Relaxed structures: Ga2CO

In Ga2CO, every Ga atom was replaced by Al, Sc or In. Each began in the structure of Ga2CO, and the atoms and the lattice relaxed within its symmetry.

Ga2CO (R3m), relaxed in PBE:
{"group": "R3m", "cell": {"a": 3.328, "c": 16.018}, "sites": [["C", "3a", 0, 0, 0.4967], ["Ga", "3a", 0, 0, 0.1349], ["Ga", "3a", 0, 0, 0.6184], ["O", "3a", 0, 0, 0]]}

Al2CO (R3m), relaxed in PBE:
{"group": "R3m", "cell": {"a": 3.247, "c": 15.295}, "sites": [["Al", "3a", 0, 0, 0.38], ["Al", "3a", 0, 0, 0.8662], ["C", "3a", 0, 0, 0.5031], ["O", "3a", 0, 0, 0.0006]]}

Sc2CO (R3m), relaxed in PBE:
{"group": "R3m", "cell": {"a": 3.553, "c": 16.729}, "sites": [["C", "3a", 0, 0, 0.5022], ["O", "3a", 0, 0, 0.9964], ["Sc", "3a", 0, 0, 0.127], ["Sc", "3a", 0, 0, 0.6243]]}

In2CO (R3m), relaxed in PBE:
{"group": "R3m", "cell": {"a": 3.676, "c": 17.557}, "sites": [["C", "3a", 0, 0, 0.5034], ["In", "3a", 0, 0, 0.3793], ["In", "3a", 0, 0, 0.8678], ["O", "3a", 0, 0, 0.9995]]}

Al2CO (R3m), held on the lattice of Ga2CO, relaxed in PBE:
{"group": "R3m", "cell": {"a": 3.328, "c": 16.018}, "sites": [["Al", "3a", 0, 0, 0.1361], ["Al", "3a", 0, 0, 0.6184], ["C", "3a", 0, 0, 0.4981], ["O", "3a", 0, 0, 0.9974]]}
